Relaxed structures: Nb2AlC

In Nb2AlC, one Al atom in 8 was replaced by Zn, Ga or Ge. All runs used one cell of 32 atoms, in which the atoms and the lattice relaxed.

Zn substituting for Al in Nb2AlC (P63/mmc), 1 in 8, relaxed in r2SCAN (VASP):
{"group": "P-6m2", "cell": {"a": 6.208, "c": 13.933}, "sites": [["Al", "1e", "2/3", "1/3", 0], ["Al", "3j", 0.1666, 0.3331, 0], ["Al", "3k", 0.002, 0.501, 0.5], ["C", "2h", "1/3", "2/3", 0.2509], ["C", "6n", 0.3333, 0.1666, 0.2504], ["Nb", "2g", 0, 0, 0.1608], ["Nb", "2i", "2/3", "1/3", 0.3396], ["Nb", "6n", 0.0001, 0.5, 0.1607], ["Nb", "6n", 0.1665, 0.3329, 0.3396], ["Zn", "1b", 0, 0, 0.5]]}

Zn substituting for Al in Nb2AlC (P63/mmc), 1 in 8, relaxed in PBE (GPAW):
{"group": "P-6m2", "cell": {"a": 6.226, "c": 13.93}, "sites": [["Al", "1e", "2/3", "1/3", 0], ["Al", "3j", 0.1665, 0.333, 0], ["Al", "3k", 0.0017, 0.5009, 0.5], ["C", "2h", "1/3", "2/3", 0.2507], ["C", "6n", 0.3333, 0.1667, 0.2503], ["Nb", "2g", 0, 0, 0.1613], ["Nb", "2i", "2/3", "1/3", 0.3389], ["Nb", "6n", 0, 0.5, 0.1612], ["Nb", "6n", 0.1665, 0.333, 0.3387], ["Zn", "1b", 0, 0, 0.5]]}

Ga substituting for Al in Nb2AlC (P63/mmc), 1 in 8, relaxed in r2SCAN (VASP):
{"group": "P-6m2", "cell": {"a": 6.212, "c": 13.905}, "sites": [["Al", "1e", "2/3", "1/3", 0], ["Al", "3j", 0.1669, 0.3337, 0], ["Al", "3k", 0.5001, 0.0002, 0.5], ["C", "2h", "1/3", "2/3", 0.2507], ["C", "6n", 0.3329, 0.1665, 0.2504], ["Ga", "1b", 0, 0, 0.5], ["Nb", "2g", 0, 0, 0.1608], ["Nb", "2i", "2/3", "1/3", 0.3397], ["Nb", "6n", 0.0002, 0.5001, 0.1611], ["Nb", "6n", 0.1664, 0.3329, 0.3401]]}

Ga substituting for Al in Nb2AlC (P63/mmc), 1 in 8, relaxed in PBE (GPAW):
{"group": "P-6m2", "cell": {"a": 6.231, "c": 13.895}, "sites": [["Al", "1e", "2/3", "1/3", 0], ["Al", "3j", 0.1668, 0.3336, 0], ["Al", "3k", 0.5001, 0.0002, 0.5], ["C", "2h", "1/3", "2/3", 0.2506], ["C", "6n", 0.333, 0.1665, 0.2504], ["Ga", "1b", 0, 0, 0.5], ["Nb", "2g", 0, 0, 0.1613], ["Nb", "2i", "2/3", "1/3", 0.3391], ["Nb", "6n", 0.0001, 0.5001, 0.1615], ["Nb", "6n", 0.1665, 0.3331, 0.3394]]}

Ge substituting for Al in Nb2AlC (P63/mmc), 1 in 8, relaxed in r2SCAN (VASP):
{"group": "P-6m2", "cell": {"a": 6.222, "c": 13.841}, "sites": [["Al", "1e", "2/3", "1/3", 0], ["Al", "3j", 0.167, 0.334, 0], ["Al", "3k", 0.5022, 0.0044, 0.5], ["C", "2h", "1/3", "2/3", 0.2516], ["C", "6n", 0.3325, 0.1662, 0.2508], ["Ge", "1b", 0, 0, 0.5], ["Nb", "2g", 0, 0, 0.1611], ["Nb", "2i", "2/3", "1/3", 0.3397], ["Nb", "6n", 0.0005, 0.5002, 0.1617], ["Nb", "6n", 0.166, 0.332, 0.3412]]}

Ge substituting for Al in Nb2AlC (P63/mmc), 1 in 8, relaxed in PBE (GPAW):
{"group": "P-6m2", "cell": {"a": 6.241, "c": 13.831}, "sites": [["Al", "1e", "2/3", "1/3", 0], ["Al", "3j", 0.167, 0.334, 0], ["Al", "3k", 0.5023, 0.0045, 0.5], ["C", "2h", "1/3", "2/3", 0.2516], ["C", "6n", 0.3325, 0.1663, 0.2507], ["Ge", "1b", 0, 0, 0.5], ["Nb", "2g", 0, 0, 0.1617], ["Nb", "2i", "2/3", "1/3", 0.339], ["Nb", "6n", 0.0005, 0.5002, 0.1623], ["Nb", "6n", 0.166, 0.3321, 0.3406]]}
